Crystal record: Pt2GaBi (Pmmn)

The starting structure is that of NiGe (Pnma), with Ge replaced by equal parts of Ga and Bi and Ni replaced by Pt in one ordered arrangement.

VASP relaxed the cell in PBEsol, with PBE PAW potentials (Ga_d, Pt, Bi_d), a 450 eV cutoff, Gaussian smearing of 0.1 eV. A copy was also relaxed with the machine-learned potential PET-OMat-S.

Computing times, on virtual CPUs of a shared server
Method | k-points | One run
PBEsol (VASP) | 6×9×5 | 4.2 min on 1 CPU
SCAN (VASP) | 6×9×5 | 6.4 min on 4 CPUs
PET-OMat-S | n/a | under 1 s on 1 CPU
One run is the wall time to compute the 8-atom cell from scratch, at fixed geometry with those k-points, plus any analysis of its bands, orbitals and charges, which differs between methods.

A machine-learned potential finds that this structure, once disturbed, distorts and gains at least 7 meV per atom. The density of states is a broadened average over interpolated bands, and can be 20% or more from the value at the Fermi level itself.

Orthorhombic, Pmmn (No. 59, origin choice 1), with a = 4.083 Å, b = 5.518 Å, c = 6.908 Å
Ga 2a (0, 0, 0.593)
Pt 4e (0, 0.255, 0.289)
Bi 2b (1/2, 0, 0.089)

At 0 K, PBEsol finds no imaginary vibration at the zone centre, though local-orbital rev-vdW-DF2 in the program CP2K finds it unstable, with imaginary vibration at the zone centre (down to 74i cm⁻¹).

Property | Method and value
Formation energy (eV/atom) | PBEsol gives −0.424, PET-OMat-S gives −0.435
Volume per atom (Å³) | PBEsol gives 19.46, PET-OMat-S gives 20.36
Density of states at E_F (states/eV per atom) | PBEsol gives 0.40
Highest phonon at Γ (cm⁻¹) | PBEsol gives 208, PET-OMat-S gives 194

It has no band gap in PBEsol.